Triclinic Cu4In2Al2S6TeSe from first principles

This crystal was derived from Cu2InAlS3Se (P1) by replacing 50% of the Se by Te in an ordered pattern.

Method
The geometry is from HSE06 (VASP, 500 eV cutoff). Values from r2SCAN (VASP) follow a separate relaxation.

Computing times, on virtual CPUs of a shared Intel Xeon server
Method | k-points | One run
HSE06 (VASP) | 2×2×2 | 7.6 min on 16 CPUs
r2SCAN (VASP) | 4×4×4 | 3.9 min on 16 CPUs
mBJ (VASP) | 4×4×4 | 49 min on 4 CPUs
mTASK (VASP) | 4×4×4 | 46 min on 6 CPUs
PBE0 (VASP) | 2×2×2 | 5 min on 12 CPUs
One run is the wall time to compute the 16-atom cell from scratch, at fixed geometry with those k-points, plus any analysis of its bands, orbitals and charges, which differs between methods. Semilocal runs correct the energies, forces and stresses of HSE06 (VASP) for a coarse k-mesh, and a single run's time leaves them out.

Spin-orbit coupling is left out of the properties listed below, though the crystal holds Te. The formation energy's elemental references include the S8 molecule. The HSE06 k-mesh is coarse, which can put its gap about 0.1 eV off.

Structure
The crystal is triclinic (P1). Its primitive cell in fractional coordinates:
a, b, c = 6.753, 6.816, 7.863 Å; α, β, γ = 89.95°, 89.99°, 71.05°
Al 0.4729 0.532 0.9993
Al 0.9743 0.0178 0.4996
S 0.1185 0.6346 0.9888
S 0.6197 0.1355 0.4882
S 0.0887 0.137 0.7383
S 0.5898 0.6342 0.2458
S 0.107 0.1197 0.2615
S 0.6057 0.6168 0.7545
Cu 0.0191 0.9952 0.9972
Cu 0.496 0.4984 0.4991
Cu 0.9725 0.5011 0.7619
Cu 0.468 0.9916 0.2765
Te 0.6168 0.134 0.0211
Se 0.1075 0.6454 0.5145
In 0.4767 0.0019 0.7346
In 0.9808 0.5073 0.2454

Properties
Method | Band gap (eV) | Formation energy (eV/atom) | Volume per atom (Å³)
HSE06 | 1.84 | −0.723 | 21.39
r2SCAN | 0.96 | −0.718 | 21.13

In HSE06 the gap is direct in this ordered cell; the valence edge is mainly Cu d and S p. PBE0 typically makes a semiconductor's gap 0.5 eV too wide. The hybrid PBE0 in the program VASP disagrees on the band gap, giving 2.54 eV. Local-orbital LDA in the program GPAW disagrees on the band gap, giving 0.48 eV.

Stability
At 0 K, the machine-learned potential PET-OMat-S finds no imaginary vibration in a supercell of 64 atoms.